Relaxed structures: TiAuZn2

In TiAuZn2, every Ti atom was replaced by Zr, Hf or Ta. Each began in the structure of TiAuZn2, and the atoms and the lattice relaxed within its symmetry.

TiAuZn2 (Fm-3m), relaxed in WC (GPAW):
{"group": "Fm-3m", "cell": {"a": 6.206}, "sites": [["Au", "4b", 0, 0, 0.5], ["Ti", "4a", 0, 0, 0], ["Zn", "8c", 0.25, 0.25, 0.25]]}

TiAuZn2 (Fm-3m), relaxed in SCAN+rVV10 (VASP):
{"group": "Fm-3m", "cell": {"a": 6.161}, "sites": [["Au", "4b", 0, 0, 0.5], ["Ti", "4a", 0, 0, 0], ["Zn", "8c", 0.25, 0.25, 0.25]]}

TiAuZn2 (Fm-3m), relaxed in rSCAN (GPAW):
{"group": "Fm-3m", "cell": {"a": 6.23}, "sites": [["Au", "4b", 0, 0, 0.5], ["Ti", "4a", 0, 0, 0], ["Zn", "8c", 0.25, 0.25, 0.25]]}

TiAuZn2 (Fm-3m), relaxed in HSE06 (our DFT code):
{"group": "Fm-3m", "cell": {"a": 6.255}, "sites": [["Au", "4b", 0, 0, 0.5], ["Ti", "4a", 0, 0, 0], ["Zn", "8c", 0.25, 0.25, 0.25]]}

TiAuZn2 (Fm-3m), relaxed in HSEsol+SOC (our DFT code):
{"group": "Fm-3m", "cell": {"a": 6.178}, "sites": [["Au", "4b", 0, 0, 0.5], ["Ti", "4a", 0, 0, 0], ["Zn", "8c", 0.25, 0.25, 0.25]]}

TiAuZn2 (Fm-3m), relaxed in vdW-DF-cx (SIESTA):
{"group": "Fm-3m", "cell": {"a": 6.2}, "sites": [["Au", "4b", 0, 0, 0.5], ["Ti", "4a", 0, 0, 0], ["Zn", "8c", 0.25, 0.25, 0.25]]}

ZrAuZn2 (Fm-3m), relaxed in WC (GPAW):
{"group": "Fm-3m", "cell": {"a": 6.374}, "sites": [["Au", "4b", 0, 0, 0.5], ["Zn", "8c", 0.25, 0.25, 0.25], ["Zr", "4a", 0, 0, 0]]}

ZrAuZn2 (Fm-3m), relaxed in SCAN+rVV10 (VASP):
{"group": "Fm-3m", "cell": {"a": 6.341}, "sites": [["Au", "4b", 0, 0, 0.5], ["Zn", "8c", 0.25, 0.25, 0.25], ["Zr", "4a", 0, 0, 0]]}

ZrAuZn2 (Fm-3m), relaxed in rSCAN (GPAW):
{"group": "Fm-3m", "cell": {"a": 6.41}, "sites": [["Au", "4b", 0, 0, 0.5], ["Zn", "8c", 0.25, 0.25, 0.25], ["Zr", "4a", 0, 0, 0]]}

ZrAuZn2 (Fm-3m), relaxed in HSE06 (our DFT code):
{"group": "Fm-3m", "cell": {"a": 6.434}, "sites": [["Au", "4b", 0, 0, 0.5], ["Zn", "8c", 0.25, 0.25, 0.25], ["Zr", "4a", 0, 0, 0]]}

ZrAuZn2 (Fm-3m), relaxed in HSEsol+SOC (our DFT code):
{"group": "Fm-3m", "cell": {"a": 6.359}, "sites": [["Au", "4b", 0, 0, 0.5], ["Zn", "8c", 0.25, 0.25, 0.25], ["Zr", "4a", 0, 0, 0]]}

ZrAuZn2 (Fm-3m), relaxed in vdW-DF-cx (SIESTA):
{"group": "Fm-3m", "cell": {"a": 6.359}, "sites": [["Au", "4b", 0, 0, 0.5], ["Zn", "8c", 0.25, 0.25, 0.25], ["Zr", "4a", 0, 0, 0]]}

HfAuZn2 (Fm-3m), relaxed in r2SCAN (our DFT code):
{"group": "Fm-3m", "cell": {"a": 6.376}, "sites": [["Au", "4b", 0, 0, 0.5], ["Hf", "4a", 0, 0, 0], ["Zn", "8c", 0.25, 0.25, 0.25]]}

HfAuZn2 (Fm-3m), relaxed in PBEsol (our DFT code):
{"group": "Fm-3m", "cell": {"a": 6.341}, "sites": [["Au", "4b", 0, 0, 0.5], ["Hf", "4a", 0, 0, 0], ["Zn", "8c", 0.25, 0.25, 0.25]]}

HfAuZn2 (Fm-3m), relaxed in WC (GPAW):
{"group": "Fm-3m", "cell": {"a": 6.357}, "sites": [["Au", "4b", 0, 0, 0.5], ["Hf", "4a", 0, 0, 0], ["Zn", "8c", 0.25, 0.25, 0.25]]}

HfAuZn2 (Fm-3m), relaxed in SCAN+rVV10 (VASP):
{"group": "Fm-3m", "cell": {"a": 6.291}, "sites": [["Au", "4b", 0, 0, 0.5], ["Hf", "4a", 0, 0, 0], ["Zn", "8c", 0.25, 0.25, 0.25]]}

HfAuZn2 (Fm-3m), relaxed in rSCAN (GPAW):
{"group": "Fm-3m", "cell": {"a": 6.382}, "sites": [["Au", "4b", 0, 0, 0.5], ["Hf", "4a", 0, 0, 0], ["Zn", "8c", 0.25, 0.25, 0.25]]}

HfAuZn2 (Fm-3m), relaxed in HSE06 (our DFT code):
{"group": "Fm-3m", "cell": {"a": 6.418}, "sites": [["Au", "4b", 0, 0, 0.5], ["Hf", "4a", 0, 0, 0], ["Zn", "8c", 0.25, 0.25, 0.25]]}

HfAuZn2 (Fm-3m), relaxed in HSEsol+SOC (our DFT code):
{"group": "Fm-3m", "cell": {"a": 6.338}, "sites": [["Au", "4b", 0, 0, 0.5], ["Hf", "4a", 0, 0, 0], ["Zn", "8c", 0.25, 0.25, 0.25]]}

HfAuZn2 (Fm-3m), relaxed in vdW-DF-cx (SIESTA):
{"group": "Fm-3m", "cell": {"a": 6.355}, "sites": [["Au", "4b", 0, 0, 0.5], ["Hf", "4a", 0, 0, 0], ["Zn", "8c", 0.25, 0.25, 0.25]]}

TaAuZn2 (Fm-3m), relaxed in PBEsol (our DFT code):
{"group": "Fm-3m", "cell": {"a": 6.252}, "sites": [["Au", "4b", 0, 0, 0.5], ["Ta", "4a", 0, 0, 0], ["Zn", "8c", 0.25, 0.25, 0.25]]}

TaAuZn2 (Fm-3m), relaxed in WC (GPAW):
{"group": "Fm-3m", "cell": {"a": 6.271}, "sites": [["Au", "4b", 0, 0, 0.5], ["Ta", "4a", 0, 0, 0], ["Zn", "8c", 0.25, 0.25, 0.25]]}

TaAuZn2 (Fm-3m), relaxed in SCAN+rVV10 (VASP):
{"group": "Fm-3m", "cell": {"a": 6.21}, "sites": [["Au", "4b", 0, 0, 0.5], ["Ta", "4a", 0, 0, 0], ["Zn", "8c", 0.25, 0.25, 0.25]]}

TaAuZn2 (Fm-3m), relaxed in rSCAN (GPAW):
{"group": "Fm-3m", "cell": {"a": 6.292}, "sites": [["Au", "4b", 0, 0, 0.5], ["Ta", "4a", 0, 0, 0], ["Zn", "8c", 0.25, 0.25, 0.25]]}

TaAuZn2 (Fm-3m), relaxed in HSE06 (our DFT code):
{"group": "Fm-3m", "cell": {"a": 6.313}, "sites": [["Au", "4b", 0, 0, 0.5], ["Ta", "4a", 0, 0, 0], ["Zn", "8c", 0.25, 0.25, 0.25]]}

TaAuZn2 (Fm-3m), relaxed in HSEsol+SOC (our DFT code):
{"group": "Fm-3m", "cell": {"a": 6.243}, "sites": [["Au", "4b", 0, 0, 0.5], ["Ta", "4a", 0, 0, 0], ["Zn", "8c", 0.25, 0.25, 0.25]]}

TaAuZn2 (Fm-3m), relaxed in vdW-DF-cx (SIESTA):
{"group": "Fm-3m", "cell": {"a": 6.259}, "sites": [["Au", "4b", 0, 0, 0.5], ["Ta", "4a", 0, 0, 0], ["Zn", "8c", 0.25, 0.25, 0.25]]}

ZrAuZn2 (Fm-3m), held on the lattice of TiAuZn2, relaxed in r2SCAN (our DFT code):
{"group": "Fm-3m", "cell": {"a": 6.226}, "sites": [["Au", "4b", 0, 0, 0.5], ["Zn", "8c", 0.25, 0.25, 0.25], ["Zr", "4a", 0, 0, 0]]}

ZrAuZn2 (Fm-3m), held on the lattice of TiAuZn2, relaxed in PBEsol (our DFT code):
{"group": "Fm-3m", "cell": {"a": 6.19}, "sites": [["Au", "4b", 0, 0, 0.5], ["Zn", "8c", 0.25, 0.25, 0.25], ["Zr", "4a", 0, 0, 0]]}

ZrAuZn2 (Fm-3m), held on the lattice of TiAuZn2, relaxed in WC (GPAW):
{"group": "Fm-3m", "cell": {"a": 6.206}, "sites": [["Au", "4b", 0, 0, 0.5], ["Zn", "8c", 0.25, 0.25, 0.25], ["Zr", "4a", 0, 0, 0]]}

ZrAuZn2 (Fm-3m), held on the lattice of TiAuZn2, relaxed in SCAN+rVV10 (VASP):
{"group": "Fm-3m", "cell": {"a": 6.161}, "sites": [["Au", "4b", 0, 0, 0.5], ["Zn", "8c", 0.25, 0.25, 0.25], ["Zr", "4a", 0, 0, 0]]}

ZrAuZn2 (Fm-3m), held on the lattice of TiAuZn2, relaxed in rSCAN (GPAW):
{"group": "Fm-3m", "cell": {"a": 6.23}, "sites": [["Au", "4b", 0, 0, 0.5], ["Zn", "8c", 0.25, 0.25, 0.25], ["Zr", "4a", 0, 0, 0]]}

ZrAuZn2 (Fm-3m), held on the lattice of TiAuZn2, relaxed in HSE06 (our DFT code):
{"group": "Fm-3m", "cell": {"a": 6.255}, "sites": [["Au", "4b", 0, 0, 0.5], ["Zn", "8c", 0.25, 0.25, 0.25], ["Zr", "4a", 0, 0, 0]]}

ZrAuZn2 (Fm-3m), held on the lattice of TiAuZn2, relaxed in HSEsol+SOC (our DFT code):
{"group": "Fm-3m", "cell": {"a": 6.178}, "sites": [["Au", "4b", 0, 0, 0.5], ["Zn", "8c", 0.25, 0.25, 0.25], ["Zr", "4a", 0, 0, 0]]}

ZrAuZn2 (Fm-3m), held on the lattice of TiAuZn2, relaxed in vdW-DF-cx (SIESTA):
{"group": "Fm-3m", "cell": {"a": 6.2}, "sites": [["Au", "4b", 0, 0, 0.5], ["Zn", "8c", 0.25, 0.25, 0.25], ["Zr", "4a", 0, 0, 0]]}
